Computed properties of In4Sb4Se3S (Cm)

In4Sb4Se3S was derived from InSbSe (Pm) by replacing 25% of the Se by S in an ordered pattern.

Method
Structure relaxed by HSE06+D3 in the program VASP. Also run on that structure: r2SCAN+rVV10 (VASP) and OFR2 (VASP). Relaxed separately: r2SCAN+D3(BJ) (VASP).

Computing times, on virtual CPUs of a shared Intel Xeon server
Method | k-points | One run
HSE06+D3 (VASP) | 2×2×2 | 6.2 min on 12 CPUs
r2SCAN+D3(BJ) (VASP) | 4×4×4 | 3.8 min on 4 CPUs
r2SCAN+rVV10 (VASP) | 4×4×4 | 12 min on 2 CPUs
OFR2 (VASP) | 4×4×4 | 8.9 min on 2 CPUs
TPSSh (VASP) | 2×2×2 | 3.8 min on 6 CPUs
One run is the wall time to compute the 12-atom cell from scratch, at fixed geometry with those k-points, plus any analysis of its bands, orbitals and charges, which differs between methods. Semilocal runs correct the energies, forces and stresses of HSE06+D3 (VASP) for a coarse k-mesh, and a single run's time leaves them out.

Spin-orbit coupling is left out of the properties listed below, though the crystal holds Sb. The formation energy's elemental references include the S8 molecule. HSE06+D3 (VASP): In tests on layered crystals, this functional mostly had a layer's own lattice within 1%, but put the layers 2 to 3% too far apart. OFR2 is an orbital-free form of r2SCAN, made for metals, which takes the density's Laplacian in place of the kinetic energy density. OFR2 typically makes a semiconductor's gap 1.0 eV too narrow. The HSE06+D3 k-mesh is coarse, which can put its gap about 0.05 eV off.

Structure
Monoclinic, Cm (No. 8), with a = 13.535 Å, b = 8.088 Å, c = 8.557 Å, β = 121.5°
S 2a (0.1418, 0, 0.885)
Se 2a (0.6344, 0, 0.862), 4b (0.3651, 0.250, 0.807)
In 2a (0.0015, 0, 0.996), 2a (0.5001, 0, 0.998), 4b (0.2759, 0.247, 0.018)
Sb 2a (0.0869, 0, 0.377), 2a (0.5869, 0, 0.378), 4b (0.4449, 0.250, 0.392)

Properties
Property | HSE06+D3 | r2SCAN+D3(BJ) | r2SCAN+rVV10 | OFR2
Band gap (eV) | 1.45 | 1.09 | 1.11 | 0.95
Formation energy (eV/atom) | n/a | −0.425 | n/a | n/a
Volume per atom (Å³) | 33.29 | 32.70 | n/a | n/a
Harmonic-mean electron mass (m_e) | 0.377 | 0.415 | n/a | 0.398
Harmonic-mean hole mass (m_e) | 0.87 | 0.83 | n/a | 0.95

In HSE06+D3 the gap is indirect; the valence edge is mainly Sb p and Se p. Rev-vdW-DF2 in the program VASP disagrees on the harmonic-mean electron mass, giving 0.638 m_e.